Relaxed structures: Cr4Al

In Cr4Al, a fraction x of the Al atoms was replaced by In. Every composition used one cell of 10 atoms with 2 of these sites, and the atoms and the lattice relaxed.

Cr4Al (C2/m), relaxed in r2SCAN (our DFT code):
{"group": "C2/m", "cell": {"a": 9.072, "b": 2.871, "c": 6.415, "beta": 135.0}, "sites": [["Al", "2a", 0, 0, 0], ["Cr", "4i", 0.1117, 0.5, 0.7992], ["Cr", "4i", 0.1875, 0, 0.5758]]}

Cr4Al (started in C2/m), relaxed in PBEsol (our DFT code) (doubtful: it relaxed to a cell whose proportions differ from the given one's by over 8%):
{"group": "I4/m", "cell": {"a": 6.388, "c": 2.856}, "sites": [["Al", "2a", 0, 0, 0], ["Cr", "8h", 0.1114, 0.6876, 0.5]]}

Cr4Al (started in C2/m), relaxed in r2SCAN-L (VASP):
{"group": "P-1", "cell": {"a": 2.865, "b": 4.749, "c": 4.749, "alpha": 84.79, "beta": 72.45, "gamma": 72.45}, "sites": [["Al", "1a", 0, 0, 0], ["Cr", "2i", 0.1877, 0.2006, 0.4243], ["Cr", "2i", 0.3882, 0.4243, 0.7994]]}

Cr4Al (started in C2/m), relaxed in HISS (our DFT code):
{"group": "P-1", "cell": {"a": 2.861, "b": 4.712, "c": 4.712, "alpha": 84.71, "beta": 72.33, "gamma": 72.33}, "sites": [["Al", "1a", 0, 0, 0], ["Cr", "2i", 0.1854, 0.4276, 0.2018], ["Cr", "2i", 0.3872, 0.7983, 0.4276]]}

Cr4Al (started in C2/m), relaxed in HSE06 (our DFT code):
{"group": "I4/m", "cell": {"a": 6.376, "c": 2.861}, "sites": [["Al", "2a", 0, 0, 0], ["Cr", "8h", 0.1128, 0.3136, 0.5]]}

Cr8AlIn (P-1), not the ground state, relaxed in PBEsol (our DFT code) (doubtful):
{"group": "P-1", "cell": {"a": 4.821, "b": 4.823, "c": 5.786, "alpha": 72.5, "beta": 72.63, "gamma": 84.88}, "sites": [["Al", "1b", 0, 0, 0.5], ["Cr", "2i", 0.2024, 0.5668, 0.3121], ["Cr", "2i", 0.21, 0.5761, 0.7997], ["Cr", "2i", 0.4259, 0.2083, 0.097], ["Cr", "2i", 0.4315, 0.2039, 0.5871], ["In", "1a", 0, 0, 0]]}

Cr8AlIn (P-1), not the ground state, relaxed in r2SCAN-L (VASP) (doubtful):
{"group": "P-1", "cell": {"a": 4.84, "b": 4.843, "c": 5.816, "alpha": 72.47, "beta": 72.62, "gamma": 84.9}, "sites": [["Al", "1b", 0, 0, 0.5], ["Cr", "2i", 0.202, 0.5653, 0.3129], ["Cr", "2i", 0.2112, 0.5763, 0.7988], ["Cr", "2i", 0.4262, 0.2088, 0.0976], ["Cr", "2i", 0.4328, 0.204, 0.5861], ["In", "1a", 0, 0, 0]]}

Cr8AlIn (P-1), not the ground state, relaxed in HISS (our DFT code) (doubtful):
{"group": "P-1", "cell": {"a": 4.807, "b": 4.809, "c": 5.803, "alpha": 72.36, "beta": 72.4, "gamma": 84.76}, "sites": [["Al", "1b", 0, 0, 0.5], ["Cr", "2i", 0.2081, 0.5645, 0.3099], ["Cr", "2i", 0.2125, 0.5729, 0.7998], ["Cr", "2i", 0.429, 0.2119, 0.0945], ["Cr", "2i", 0.4328, 0.2087, 0.5853], ["In", "1a", 0, 0, 0]]}

Cr8AlIn (P-1), not the ground state, relaxed in HSE06 (our DFT code) (doubtful):
{"group": "P-1", "cell": {"a": 4.819, "b": 4.82, "c": 5.809, "alpha": 72.38, "beta": 72.5, "gamma": 84.79}, "sites": [["Al", "1b", 0, 0, 0.5], ["Cr", "2i", 0.2045, 0.5638, 0.3119], ["Cr", "2i", 0.2127, 0.5749, 0.7991], ["Cr", "2i", 0.4273, 0.2105, 0.0965], ["Cr", "2i", 0.4334, 0.2065, 0.5852], ["In", "1a", 0, 0, 0]]}

Cr4In (P-1), relaxed in r2SCAN (our DFT code):
{"group": "P-1", "cell": {"a": 2.938, "b": 4.933, "c": 4.934, "alpha": 84.93, "beta": 72.69, "gamma": 72.72}, "sites": [["Cr", "2i", 0.1772, 0.4337, 0.2133], ["Cr", "2i", 0.3895, 0.7867, 0.4337], ["In", "1a", 0, 0, 0]]}

Cr4In (P-1), relaxed in PBEsol (our DFT code) (doubtful: it relaxed to a cell whose proportions differ from the given one's by over 8%):
{"group": "P-1", "cell": {"a": 2.914, "b": 4.909, "c": 4.909, "alpha": 84.95, "beta": 72.75, "gamma": 72.75}, "sites": [["Cr", "2i", 0.1773, 0.4337, 0.2124], ["Cr", "2i", 0.3894, 0.7876, 0.4337], ["In", "1a", 0, 0, 0]]}

Cr4In (P-1), relaxed in r2SCAN-L (VASP):
{"group": "P-1", "cell": {"a": 2.934, "b": 4.938, "c": 4.938, "alpha": 84.94, "beta": 72.73, "gamma": 72.73}, "sites": [["Cr", "2i", 0.1762, 0.2137, 0.4346], ["Cr", "2i", 0.3896, 0.4346, 0.7863], ["In", "1a", 0, 0, 0]]}
